Crystal record: GaB2As2P (Amm2)

GaB2As2P was derived from AlB2N2P (Amm2; itself made from BN by substitution) by replacing Al by Ga, then replacing N by As.

Method
Our DFT code relaxed the cell in r2SCAN+rVV10, with our DFT code's soft PAW datasets, plane waves to 500 eV, Gaussian smearing of 0.1 eV. That geometry also served for the hybrid HSE06 (our DFT code). A copy was also relaxed with rVV10 (our DFT code).

Computing times, on virtual CPUs of a shared Intel Xeon (Granite Rapids) server
Method | k-points | One run
r2SCAN+rVV10 (our DFT code) | 9×9×4 | 2.4 min on 6 CPUs
r2SCAN+rVV10 (VASP) | 9×9×4 | not given
rVV10 (our DFT code) | 9×9×4 | 2.5 min on 2 CPUs
r2SCAN (our DFT code) | 9×9×4 | 6.7 min on 1 CPU
HSE06 (our DFT code) | 5×5×2 | 4.5 min on 4 CPUs
One run is the wall time to compute the 12-atom cell from scratch, at fixed geometry with those k-points, plus any analysis of its bands, orbitals and charges, which differs between methods.

A machine-learned potential finds that this structure, once disturbed, distorts and gains at least 203 meV per atom. The formation energy's elemental references include orthorhombic P.

Structure
data_GaB2As2P
_symmetry_space_group_name_H-M 'Amm2'
_symmetry_Int_Tables_number 38
_cell_length_a 7.423
_cell_length_b 3.474
_cell_length_c 18.604
_cell_angle_alpha 90
_cell_angle_beta 90
_cell_angle_gamma 90
loop_
_atom_site_label
_atom_site_fract_x
_atom_site_fract_y
_atom_site_fract_z
B1 0 0 0.0095
B2 0.5 0 0.6713
B3 0 0 0.655
B4 0.5 0 0.3275
As1 0 0 0.2054
As2 0.5 0 0.7766
As3 0 0 0.9052
As4 0.5 0 0.4313
Ga1 0.5 0 0.007
Ga2 0 0 0.3293
P1 0 0 0.5554
P2 0.5 0 0.1265

Properties
Property | r2SCAN+rVV10 | HSE06 | rVV10
Band gap (eV) | 0.24 | 0.61 | 0.13
Formation energy (eV/atom) | 0.272 | n/a | 0.330
Volume per atom (Å³) | 19.99 | n/a | 20.65

Stability
In r2SCAN+rVV10 it is unstable against its elements.